Relaxed structures: IrCo3Ag3Cu

One point defect at a time was put into IrCo3Ag3Cu: Ir-on-Cu antisite; Ag-on-Ir antisite. The perfect cell has 32 atoms. Its lattice was held, and the atoms relaxed.

A neutral Ir-on-Cu antisite in IrCo3Ag3Cu (P-4m2), 32-atom cell, spin-polarized, relaxed in PBEsol:
{"group": "I-4m2", "cell": {"a": 7.707, "c": 14.44}, "sites": [["Ag", "8h", 0.2484, 0.2516, 0.75], ["Ag", "8i", 0, 0.2523, 0.6149], ["Ag", "8i", 0, 0.2581, 0.1198], ["Co", "8g", 0.2468, 0.2468, 0], ["Co", "8i", 0, 0.2451, 0.8831], ["Co", "8i", 0, 0.2465, 0.3829], ["Cu", "2b", 0, 0, 0.5], ["Cu", "4f", 0, 0.5, 0], ["Ir", "2a", 0, 0, 0], ["Ir", "2c", 0, 0.5, 0.25], ["Ir", "2d", 0, 0.5, 0.75], ["Ir", "4e", 0, 0, 0.2526]]}

A neutral Ag-on-Ir antisite in IrCo3Ag3Cu (P-4m2), 32-atom cell, spin-polarized, relaxed in PBEsol:
{"group": "I-4m2", "cell": {"a": 7.707, "c": 14.44}, "sites": [["Ag", "2c", 0, 0.5, 0.25], ["Ag", "8h", 0.2496, 0.2504, 0.25], ["Ag", "8i", 0, 0.2501, 0.1164], ["Ag", "8i", 0, 0.2524, 0.6159], ["Co", "8g", 0.25, 0.25, 0.5], ["Co", "8i", 0, 0.2401, 0.3887], ["Co", "8i", 0, 0.2499, 0.8818], ["Cu", "2a", 0, 0, 0], ["Cu", "2b", 0, 0, 0.5], ["Cu", "4f", 0, 0.5, 0.0011], ["Ir", "2d", 0, 0.5, 0.75], ["Ir", "4e", 0, 0, 0.2513]]}
